Hf3ZrV4C6N2 (Pm)

This crystal was modelled from Ti2Cr2C3N (R-3m; itself made from Ti4C3N by substitution) by replacing Cr by V, then replacing Ti by Hf, then replacing 25% of the Hf by Zr in an ordered pattern.

How was it computed?
Our DFT code relaxed the cell in r2SCAN, with our DFT code's soft PAW datasets, plane waves to 500 eV, Gaussian smearing of 0.1 eV. A copy was also relaxed with the hybrid HSE06 (our DFT code) and PBEsol (our DFT code).

Computing times, on virtual CPUs of a shared AMD EPYC server
Method | k-points | One run
r2SCAN (our DFT code) | 9×6×3 | 2.3 min on 1 CPU
r2SCAN (VASP) | 9×6×3 | not given
PBEsol (our DFT code) | 9×6×3 | 81 s on 1 CPU
r2SCAN+SOC (our DFT code) | 9×6×3 | 3 min on 2 CPUs
HISS+SOC (our DFT code) | 9×6×3 | 8.6 min on 16 CPUs
HSE06 (our DFT code) | 9×6×3 | 1.9 min on 6 CPUs
PBEsol+DMFT (w2dynamics) | 12×6×4 | not given
One run is the wall time to compute the 16-atom cell from scratch, at fixed geometry with those k-points, plus any analysis of its bands, orbitals and charges, which differs between methods. DMFT's k-points and times are for primitive cells, which can have fewer atoms, and one run covers its bands and all the iterations of its loop.

The formation energy's elemental references include diamond-cubic C. HSE06 tends to make a metal's bands too wide and its moments too large, so a GGA is often nearer to measurement. The density of states is a broadened average over interpolated bands, and can be 20% or more from the value at the Fermi level itself.

Where are the atoms?
The crystal is monoclinic (Pm). Its primitive cell in fractional coordinates:
a, b, c = 3.143, 5.45, 10.046 Å; α, β, γ = 100.43°, 90°, 90°
C 0 0.7557 0.2684
C 0.5 0.2563 0.268
C 0.5 0.9997 0.4999
C 0 0.5 0.4992
C 0 0.2462 0.7297
C 0.5 0.741 0.7313
N 0 0.9982 0.0021
N 0.5 0.5028 0.0011
Zr 0.5 0.1185 0.8562
Hf 0 0.6196 0.858
Hf 0.5 0.8812 0.1433
Hf 0 0.3808 0.1428
V 0 0.1315 0.3921
V 0.5 0.6298 0.3917
V 0 0.867 0.6077
V 0.5 0.3717 0.6086

What does the calculation predict?
Formation energy (eV/atom): r2SCAN gives −1.007, HSE06 gives −0.944, PBEsol gives −0.935
Volume per atom (Å³): r2SCAN gives 10.58, HSE06 gives 10.42, PBEsol gives 10.34
Density of states within 0.4 eV of E_F (states/eV per atom): r2SCAN gives 0.37, HSE06 gives 0.23, PBEsol gives 0.40

It has no band gap in r2SCAN, and the states at the Fermi level are mainly V d. It has none in HISS+SOC or HSE06 either. Dynamical mean-field theory (PBEsol+DMFT in w2dynamics; U = 5.8 eV and J = 0.64 eV on V d; a static U of 6 eV on N p) describes the paramagnet at 600 K. Such results depend on U and J, and some true Mott insulators stay metals. The paramagnet is a Fermi liquid. It has a mass enhancement of 1.2 and no large unscreened d moment.

What is known of its stability?
At 0 K, PBEsol finds no imaginary vibration at the zone centre.